Triclinic YIn2Hf3C5N from first principles

This crystal was modelled from YSc2Hf3N6 (C2/m) by replacing 83.3% of the N by C in an ordered pattern, then replacing Sc by In.

VASP relaxed the cell in r2SCAN, with PBE PAW potentials (C, N, Y_sv, In_d, Hf_pv), a 520 eV cutoff, Gaussian smearing of 0.1 eV. A copy was also relaxed with PBEsol (VASP) and the machine-learned potential PET-OMAD-S.

Computing times, on virtual CPUs of a shared Intel Xeon server
Method | k-points | One run
r2SCAN (VASP) | 7×7×6 | 4.7 min on 16 CPUs
PBEsol (VASP) | 7×7×6 | 3.4 min on 12 CPUs
PET-OMAD-S | n/a | under 1 s on 1 CPU
One run is the wall time to compute the 12-atom cell from scratch, at fixed geometry with those k-points, plus any analysis of its bands, orbitals and charges, which differs between methods.

The formation energy's elemental references include diamond-cubic C. The density of states is a broadened average over interpolated bands, and can be 20% or more from the value at the Fermi level itself. The k-mesh alone can make changes of about 3% in the density of states, so its trend here is hardly resolved.

Method | Formation energy (eV/atom) | Volume per atom (Å³) | Bulk modulus (GPa) | Density of states within 0.4 eV of E_F (states/eV per atom)
r2SCAN | −0.331 | 13.59 | n/a | 0.38
PBEsol | −0.189 | 13.32 | n/a | 0.40
PET-OMAD-S | −0.213 | 13.19 | 165 | n/a

It has no band gap in r2SCAN.

At 0 K, PET-OMAD-S finds no imaginary vibration at the zone centre.

Triclinic, P1 (No. 1), with a = 5.776 Å, b = 5.848 Å, c = 5.940 Å, α = 69.3°, β = 77.2°, γ = 60.6°
C (0.981, 0.764, 0.727), (0.009, 0.240, 0.265), (0.654, 0.420, 0.724), (0.340, 0.583, 0.268), (0.676, 0.905, 0.281)
N (0.309, 0.107, 0.687)
In (0.693, 0.646, 0.024), (0.348, 0.335, 0.023)
Y (0.010, 0.001, 0.994)
Hf (0.996, 0.500, 0.503), (0.328, 0.836, 0.496), (0.655, 0.164, 0.507)